Relaxed structures: VCoGe

In VCoGe, every Co atom was replaced by Rh or Ir. Each began in the structure of VCoGe, and the atoms and the lattice relaxed within its symmetry.

VCoGe (F-43m), relaxed in rSCAN (GPAW):
{"group": "F-43m", "cell": {"a": 5.469}, "sites": [["Co", "4c", 0.25, 0.25, 0.25], ["Ge", "4b", 0, 0, 0.5], ["V", "4a", 0, 0, 0]]}

VCoGe (F-43m), relaxed in CAM-B3LYP (VASP):
{"group": "F-43m", "cell": {"a": 5.435}, "sites": [["Co", "4c", 0.25, 0.25, 0.25], ["Ge", "4b", 0, 0, 0.5], ["V", "4a", 0, 0, 0]]}

VRhGe (F-43m), relaxed in LDA (GPAW):
{"group": "F-43m", "cell": {"a": 5.689}, "sites": [["Ge", "4b", 0, 0, 0.5], ["Rh", "4c", 0.25, 0.25, 0.25], ["V", "4a", 0, 0, 0]]}

VRhGe (F-43m), relaxed in rSCAN (GPAW):
{"group": "F-43m", "cell": {"a": 5.761}, "sites": [["Ge", "4b", 0, 0, 0.5], ["Rh", "4c", 0.25, 0.25, 0.25], ["V", "4a", 0, 0, 0]]}

VRhGe (F-43m), relaxed in HSE06 (VASP):
{"group": "F-43m", "cell": {"a": 5.735}, "sites": [["Ge", "4b", 0, 0, 0.5], ["Rh", "4c", 0.25, 0.25, 0.25], ["V", "4a", 0, 0, 0]]}

VRhGe (F-43m), relaxed in CAM-B3LYP (VASP):
{"group": "F-43m", "cell": {"a": 5.742}, "sites": [["Ge", "4b", 0, 0, 0.5], ["Rh", "4c", 0.25, 0.25, 0.25], ["V", "4a", 0, 0, 0]]}

VIrGe (F-43m), relaxed in LDA (GPAW):
{"group": "F-43m", "cell": {"a": 5.731}, "sites": [["Ge", "4b", 0, 0, 0.5], ["Ir", "4c", 0.25, 0.25, 0.25], ["V", "4a", 0, 0, 0]]}

VIrGe (F-43m), relaxed in rSCAN (GPAW):
{"group": "F-43m", "cell": {"a": 5.796}, "sites": [["Ge", "4b", 0, 0, 0.5], ["Ir", "4c", 0.25, 0.25, 0.25], ["V", "4a", 0, 0, 0]]}

VIrGe (F-43m), relaxed in HSE06 (VASP):
{"group": "F-43m", "cell": {"a": 5.781}, "sites": [["Ge", "4b", 0, 0, 0.5], ["Ir", "4c", 0.25, 0.25, 0.25], ["V", "4a", 0, 0, 0]]}

VIrGe (F-43m), relaxed in CAM-B3LYP (VASP):
{"group": "F-43m", "cell": {"a": 5.791}, "sites": [["Ge", "4b", 0, 0, 0.5], ["Ir", "4c", 0.25, 0.25, 0.25], ["V", "4a", 0, 0, 0]]}

VRhGe (F-43m), held on the lattice of VCoGe, relaxed in r2SCAN (VASP):
{"group": "F-43m", "cell": {"a": 5.469}, "sites": [["Ge", "4b", 0, 0, 0.5], ["Rh", "4c", 0.25, 0.25, 0.25], ["V", "4a", 0, 0, 0]]}

VRhGe (F-43m), held on the lattice of VCoGe, relaxed in PBEsol (Quantum ESPRESSO):
{"group": "F-43m", "cell": {"a": 5.443}, "sites": [["Ge", "4b", 0, 0, 0.5], ["Rh", "4c", 0.25, 0.25, 0.25], ["V", "4a", 0, 0, 0]]}

VRhGe (F-43m), held on the lattice of VCoGe, relaxed in LDA (GPAW):
{"group": "F-43m", "cell": {"a": 5.403}, "sites": [["Ge", "4b", 0, 0, 0.5], ["Rh", "4c", 0.25, 0.25, 0.25], ["V", "4a", 0, 0, 0]]}

VRhGe (F-43m), held on the lattice of VCoGe, relaxed in rSCAN (GPAW):
{"group": "F-43m", "cell": {"a": 5.469}, "sites": [["Ge", "4b", 0, 0, 0.5], ["Rh", "4c", 0.25, 0.25, 0.25], ["V", "4a", 0, 0, 0]]}

VRhGe (F-43m), held on the lattice of VCoGe, relaxed in HSE06 (VASP):
{"group": "F-43m", "cell": {"a": 5.44}, "sites": [["Ge", "4b", 0, 0, 0.5], ["Rh", "4c", 0.25, 0.25, 0.25], ["V", "4a", 0, 0, 0]]}

VRhGe (F-43m), held on the lattice of VCoGe, relaxed in CAM-B3LYP (VASP):
{"group": "F-43m", "cell": {"a": 5.435}, "sites": [["Ge", "4b", 0, 0, 0.5], ["Rh", "4c", 0.25, 0.25, 0.25], ["V", "4a", 0, 0, 0]]}
